Relaxed structures: FeGe

In FeGe, the spins of the Fe atoms were started parallel, alternating in sign from one plane of Fe to the next, or absent. The atoms, the lattice and the sizes of the moments relaxed in each state.

FeGe (P6/mmm), spins ferromagnetic, relaxed in PBEsol (GPAW):
{"group": "P6/mmm", "cell": {"a": 4.913, "c": 3.989}, "sites": [["Fe", "3f", 0, 0.5, 0], ["Ge", "1a", 0, 0, 0], ["Ge", "2d", "1/3", "2/3", 0.5]]}

FeGe (P6/mmm), spins ferromagnetic, relaxed in TPSS (VASP):
{"group": "P6/mmm", "cell": {"a": 4.924, "c": 4.024}, "sites": [["Fe", "3f", 0, 0.5, 0], ["Ge", "1a", 0, 0, 0], ["Ge", "2d", "1/3", "2/3", 0.5]]}

FeGe (P6/mmm), spins alternating (0001) planes, relaxed in PBEsol (GPAW):
{"group": "P6/mmm", "cell": {"a": 4.917, "c": 3.987}, "sites": [["Fe", "3f", 0, 0.5, 0], ["Ge", "1a", 0, 0, 0], ["Ge", "2d", "1/3", "2/3", 0.5]]}

FeGe (P6/mmm), no spin, relaxed in PBEsol (GPAW):
{"group": "P6/mmm", "cell": {"a": 4.944, "c": 3.88}, "sites": [["Fe", "3f", 0, 0.5, 0], ["Ge", "1a", 0, 0, 0], ["Ge", "2d", "1/3", "2/3", 0.5]]}

FeGe (P6/mmm), no spin, relaxed in TPSS (VASP):
{"group": "P6/mmm", "cell": {"a": 4.959, "c": 3.887}, "sites": [["Fe", "3f", 0, 0.5, 0], ["Ge", "1a", 0, 0, 0], ["Ge", "2d", "1/3", "2/3", 0.5]]}
